Relaxed structures: CdZnIn4O8

One point defect at a time was put into CdZnIn4O8: Zn vacancy; Cd-on-Zn antisite. The perfect cell has 56 atoms. Its lattice was held, and the atoms relaxed.

CdZnIn4O8 (R3m), relaxed in r2SCAN+D4:
{"group": "R3m", "cell": {"a": 6.444, "c": 15.38}, "sites": [["Cd", "3a", 0, 0, 0.9998], ["In", "3a", 0, 0, 0.7584], ["In", "9b", 0.0038, 0.5019, 0.8801], ["O", "3a", 0, 0, 0.1403], ["O", "3a", 0, 0, 0.6223], ["O", "9b", 0.0249, 0.5125, 0.1328], ["O", "9b", 0.1855, 0.3709, 0.9603], ["Zn", "3a", 0, 0, 0.377]]}

A neutral Zn vacancy in CdZnIn4O8 (R3m), 56-atom cell, spin-polarized, relaxed in r2SCAN:
{"group": "R3m", "cell": {"a": 12.918, "c": 15.418}, "sites": [["Cd", "3a", 0, 0, 0.9974], ["Cd", "9b", 0.0111, 0.5055, 0.9993], ["In", "3a", 0, 0, 0.2435], ["In", "9b", 0.0824, 0.1648, 0.7826], ["In", "9b", 0.1674, 0.0837, 0.4582], ["In", "9b", 0.1718, 0.3436, 0.5721], ["In", "18c", 0.0012, 0.2489, 0.1196], ["O", "3a", 0, 0, 0.3796], ["O", "3a", 0, 0, 0.8577], ["O", "9b", 0.0019, 0.5009, 0.8598], ["O", "9b", 0.0875, 0.1751, 0.5193], ["O", "9b", 0.0917, 0.1834, 0.0403], ["O", "9b", 0.1678, 0.3356, 0.709], ["O", "9b", 0.1728, 0.0864, 0.7248], ["O", "9b", 0.1771, 0.0886, 0.2004], ["O", "18c", 0.0203, 0.2611, 0.8701], ["O", "18c", 0.0958, 0.4041, 0.0377], ["Zn", "9b", 0.0017, 0.5009, 0.6225]]}

A neutral Zn vacancy in CdZnIn4O8 (R3m), 56-atom cell, spin-polarized, relaxed in PBEsol:
{"group": "R3m", "cell": {"a": 12.91, "c": 15.398}, "sites": [["Cd", "3a", 0, 0, 0.9974], ["Cd", "9b", 0.0115, 0.5057, 0.9997], ["In", "3a", 0, 0, 0.2433], ["In", "9b", 0.0825, 0.165, 0.7826], ["In", "9b", 0.1675, 0.0838, 0.4581], ["In", "9b", 0.1718, 0.3436, 0.5714], ["In", "18c", 0.0013, 0.2489, 0.1194], ["O", "3a", 0, 0, 0.3796], ["O", "3a", 0, 0, 0.8579], ["O", "9b", 0.002, 0.501, 0.8604], ["O", "9b", 0.087, 0.174, 0.5203], ["O", "9b", 0.0916, 0.1832, 0.0397], ["O", "9b", 0.1678, 0.3356, 0.7087], ["O", "9b", 0.1733, 0.0867, 0.7248], ["O", "9b", 0.1777, 0.0889, 0.2008], ["O", "18c", 0.0206, 0.2612, 0.8701], ["O", "18c", 0.0956, 0.4044, 0.0376], ["Zn", "9b", 0.0012, 0.5006, 0.6223]]}

A neutral Zn vacancy in CdZnIn4O8 (R3m), 56-atom cell, spin-polarized, relaxed in r2SCAN+D4:
{"group": "R3m", "cell": {"a": 12.887, "c": 15.38}, "sites": [["Cd", "3a", 0, 0, 0.9972], ["Cd", "9b", 0.0114, 0.5057, 0.9994], ["In", "3a", 0, 0, 0.2437], ["In", "9b", 0.0824, 0.1648, 0.7822], ["In", "9b", 0.1673, 0.0837, 0.4585], ["In", "9b", 0.1719, 0.3439, 0.5721], ["In", "18c", 0.0012, 0.2488, 0.1197], ["O", "3a", 0, 0, 0.3798], ["O", "3a", 0, 0, 0.8575], ["O", "9b", 0.002, 0.501, 0.86], ["O", "9b", 0.0875, 0.175, 0.5198], ["O", "9b", 0.0917, 0.1833, 0.0401], ["O", "9b", 0.1679, 0.3358, 0.709], ["O", "9b", 0.1727, 0.0863, 0.7241], ["O", "9b", 0.1771, 0.0886, 0.2006], ["O", "18c", 0.0203, 0.261, 0.8701], ["O", "18c", 0.0958, 0.4042, 0.0377], ["Zn", "9b", 0.0017, 0.5009, 0.6224]]}

A neutral Cd-on-Zn antisite in CdZnIn4O8 (R3m), 56-atom cell, relaxed in r2SCAN:
{"group": "R3m", "cell": {"a": 12.918, "c": 15.418}, "sites": [["Cd", "3a", 0, 0, 0.0024], ["Cd", "3a", 0, 0, 0.6208], ["Cd", "9b", 0.003, 0.5015, 0.9994], ["In", "3a", 0, 0, 0.2396], ["In", "9b", 0.0828, 0.1655, 0.7898], ["In", "9b", 0.1683, 0.3365, 0.5749], ["In", "9b", 0.1696, 0.0848, 0.4499], ["In", "18c", 0.0018, 0.251, 0.1199], ["O", "3a", 0, 0, 0.3759], ["O", "3a", 0, 0, 0.8622], ["O", "9b", 0.0008, 0.5004, 0.3778], ["O", "9b", 0.0808, 0.1617, 0.5265], ["O", "9b", 0.0926, 0.1851, 0.0406], ["O", "9b", 0.1556, 0.0778, 0.7151], ["O", "9b", 0.1674, 0.3347, 0.1924], ["O", "9b", 0.1789, 0.0894, 0.1999], ["O", "18c", 0.014, 0.258, 0.8689], ["O", "18c", 0.0919, 0.4054, 0.0383], ["Zn", "9b", 0.0011, 0.5006, 0.6229]]}

A neutral Cd-on-Zn antisite in CdZnIn4O8 (R3m), 56-atom cell, relaxed in PBEsol:
{"group": "R3m", "cell": {"a": 12.91, "c": 15.398}, "sites": [["Cd", "3a", 0, 0, 0.0026], ["Cd", "3a", 0, 0, 0.6208], ["Cd", "9b", 0.0031, 0.5015, 0.9997], ["In", "3a", 0, 0, 0.2393], ["In", "9b", 0.0827, 0.1655, 0.7897], ["In", "9b", 0.1683, 0.3366, 0.5746], ["In", "9b", 0.1696, 0.0848, 0.45], ["In", "18c", 0.0018, 0.251, 0.1198], ["O", "3a", 0, 0, 0.376], ["O", "3a", 0, 0, 0.8625], ["O", "9b", 0.0008, 0.5004, 0.3777], ["O", "9b", 0.0806, 0.1613, 0.5269], ["O", "9b", 0.0925, 0.1849, 0.0402], ["O", "9b", 0.1558, 0.0779, 0.7146], ["O", "9b", 0.1673, 0.3346, 0.1929], ["O", "9b", 0.1794, 0.0897, 0.2003], ["O", "18c", 0.0145, 0.2583, 0.8692], ["O", "18c", 0.0918, 0.4055, 0.0379], ["Zn", "9b", 0.001, 0.5005, 0.6227]]}

A neutral Cd-on-Zn antisite in CdZnIn4O8 (R3m), 56-atom cell, relaxed in r2SCAN+D4:
{"group": "R3m", "cell": {"a": 12.887, "c": 15.38}, "sites": [["Cd", "3a", 0, 0, 0.0025], ["Cd", "3a", 0, 0, 0.6207], ["Cd", "9b", 0.003, 0.5015, 0.9994], ["In", "3a", 0, 0, 0.2395], ["In", "9b", 0.0828, 0.1655, 0.7899], ["In", "9b", 0.1683, 0.3366, 0.575], ["In", "9b", 0.1695, 0.0848, 0.4499], ["In", "18c", 0.0018, 0.251, 0.1199], ["O", "3a", 0, 0, 0.3759], ["O", "3a", 0, 0, 0.8623], ["O", "9b", 0.0009, 0.5004, 0.3778], ["O", "9b", 0.0809, 0.1617, 0.5265], ["O", "9b", 0.0925, 0.1851, 0.0405], ["O", "9b", 0.1556, 0.0778, 0.715], ["O", "9b", 0.1674, 0.3347, 0.1925], ["O", "9b", 0.1789, 0.0894, 0.2], ["O", "18c", 0.014, 0.2581, 0.869], ["O", "18c", 0.0919, 0.4054, 0.0381], ["Zn", "9b", 0.0011, 0.5005, 0.6228]]}
